Relaxed structures: Pd7SnP2Te2

The amount of S in Pd7SnP2Te2 was varied, by putting it in place of one P atom in cells of 48 and 24 atoms. In each cell the atoms and the lattice relaxed.

Pd7SnP2Te2 (I4/mmm), relaxed in PBEsol:
{"group": "I4/mmm", "cell": {"a": 3.904, "c": 28.573}, "sites": [["P", "4e", 0, 0, 0.1185], ["Pd", "2a", 0, 0, 0], ["Pd", "4e", 0, 0, 0.1978], ["Pd", "8g", 0, 0.5, 0.0734], ["Sn", "2b", 0, 0, 0.5], ["Te", "4e", 0, 0, 0.2916]]}

S substituting for P in Pd7SnP2Te2 (I4/mmm), 12.5% S, relaxed in r2SCAN:
48
Lattice="0 -7.9016 0.0006 7.9016 0 -0.0006 -1.9764 -1.9764 14.3233" pbc="T T T"
Pd 3.951 -7.901 0.018
Sn 1.977 -5.925 0.005
Sn 5.925 -5.925 0.005
Pd 0 -3.951 0.018
Sn 1.976 -1.976 0.005
Sn 5.925 -1.976 0.004
Pd 1.968 -7.901 2.097
Pd 5.934 -7.901 2.097
Pd 0 -5.933 2.097
Pd 3.951 -5.939 2.072
Pd 1.962 -3.951 2.072
Pd 5.94 -3.951 2.072
Pd 0 -1.968 2.097
Pd 3.951 -1.962 2.072
P 0 -7.901 3.375
P 3.951 -7.901 3.352
P 0 -3.951 3.352
S 3.951 -3.951 3.405
Pd 3.95 -7.902 5.64
Pd 0 -3.951 5.64
Pd 0 -7.902 5.671
Pd 3.95 -3.952 5.745
Te 1.972 -5.93 5.966
Te 5.929 -5.93 5.957
Te 1.972 -1.973 5.957
Te 5.929 -1.973 5.961
Te -0.001 -7.903 8.377
Te 3.951 -7.903 8.353
Te -0.002 -3.95 8.353
Te 3.95 -3.951 8.386
Pd 1.973 -5.928 8.672
Pd 5.926 -5.928 8.663
Pd 1.974 -1.975 8.663
Pd 5.926 -1.975 8.664
P 5.925 -5.927 10.947
P 1.974 -1.977 10.947
P 1.974 -5.927 10.96
P 5.925 -1.977 10.952
Pd 1.974 -7.908 12.226
Pd 5.925 -7.9 12.226
Pd -0.006 -5.927 12.226
Pd 3.955 -5.927 12.226
Pd 5.925 -3.954 12.227
Pd 1.975 -3.947 12.226
Pd 0.001 -1.976 12.226
Pd 3.947 -1.976 12.227
Pd 1.974 -5.927 14.299
Pd 5.925 -1.976 14.314

S substituting for P in Pd7SnP2Te2 (I4/mmm), 12.5% S, relaxed in PBEsol:
48
Lattice="0.0001 -7.823 0.0005 7.823 -0.0001 -0.0005 -1.9566 -1.9566 14.2587" pbc="T T T"
Pd 3.911 -7.823 0.019
Sn 1.957 -5.867 0.003
Sn 5.867 -5.867 0.003
Pd 0 -3.912 0.019
Sn 1.956 -1.956 0.003
Sn 5.867 -1.956 0.002
Pd 1.95 -7.823 2.091
Pd 5.873 -7.823 2.09
Pd 0 -5.873 2.091
Pd 3.912 -5.874 2.072
Pd 1.949 -3.912 2.072
Pd 5.874 -3.912 2.071
Pd 0 -1.95 2.09
Pd 3.912 -1.949 2.071
P 0 -7.823 3.377
P 3.912 -7.823 3.354
P 0 -3.911 3.354
S 3.912 -3.911 3.394
Pd 3.911 -7.823 5.624
Pd 0 -3.912 5.624
Pd 0 -7.823 5.653
Pd 3.911 -3.912 5.699
Te 1.951 -5.872 5.945
Te 5.871 -5.872 5.937
Te 1.951 -1.952 5.937
Te 5.871 -1.952 5.941
Te -0.001 -7.824 8.334
Te 3.912 -7.825 8.311
Te -0.001 -3.911 8.311
Te 3.911 -3.912 8.33
Pd 1.955 -5.868 8.625
Pd 5.866 -5.868 8.616
Pd 1.955 -1.957 8.616
Pd 5.866 -1.957 8.619
P 1.955 -5.868 10.894
P 5.866 -5.868 10.883
P 1.955 -1.957 10.883
P 5.866 -1.957 10.889
Pd 1.955 -7.828 12.168
Pd 5.866 -7.821 12.17
Pd -0.005 -5.868 12.168
Pd 3.915 -5.868 12.169
Pd 1.955 -3.908 12.169
Pd 5.866 -3.915 12.171
Pd 0.002 -1.957 12.17
Pd 3.908 -1.957 12.171
Pd 1.955 -5.868 14.238
Pd -1.956 -1.956 14.251

S substituting for P in Pd7SnP2Te2 (I4/mmm), 25% S, relaxed in r2SCAN:
24
Lattice="-3.9545 3.9545 0 -3.9545 -3.9545 0 1.9772 1.9772 14.2913" pbc="T T T"
Sn -1.977 -1.977 0.008
Pd -3.955 0 0.029
Sn -1.977 1.977 0.009
Pd -3.954 -1.973 2.07
Pd -5.928 0 2.07
Pd -1.981 0 2.07
Pd -3.955 1.973 2.07
P -3.955 0 3.314
S 0 0 3.417
Pd -3.955 0 5.618
Pd 0 0 5.785
Te -1.977 -1.977 5.916
Te -1.977 1.977 5.908
Te -3.955 0 8.349
Te 0 0 8.439
Pd -1.977 -1.977 8.629
Pd -1.977 1.977 8.625
P -1.977 -1.977 10.932
P -1.977 1.977 10.919
Pd -1.977 0.007 12.194
Pd -3.947 1.977 12.194
Pd -0.007 1.977 12.194
Pd -1.977 3.947 12.194
Pd -1.977 -1.977 14.255

S substituting for P in Pd7SnP2Te2 (I4/mmm), 25% S, relaxed in PBEsol:
24
Lattice="-3.9155 3.9155 0 -3.9154 -3.9154 0 1.9577 1.9577 14.2157" pbc="T T T"
Sn -1.958 -1.958 0.009
Pd -3.915 0 0.032
Sn -1.958 1.958 0.009
Pd -3.915 -1.958 2.069
Pd -5.874 0 2.069
Pd -1.957 0 2.069
Pd -3.916 1.958 2.069
P -3.915 0 3.318
S 0 0 3.406
Pd -3.915 0 5.598
Pd 0 0 5.739
Te -1.958 -1.958 5.892
Te -1.958 1.958 5.88
Te -3.915 0 8.295
Te 0 0 8.38
Pd -1.958 -1.958 8.577
Pd -1.958 1.958 8.567
P -1.958 1.958 10.843
P -1.958 -1.958 10.858
Pd -1.958 0.007 12.127
Pd -3.909 1.958 12.127
Pd -0.007 1.958 12.127
Pd -1.958 3.909 12.127
Pd -1.958 -1.958 14.183
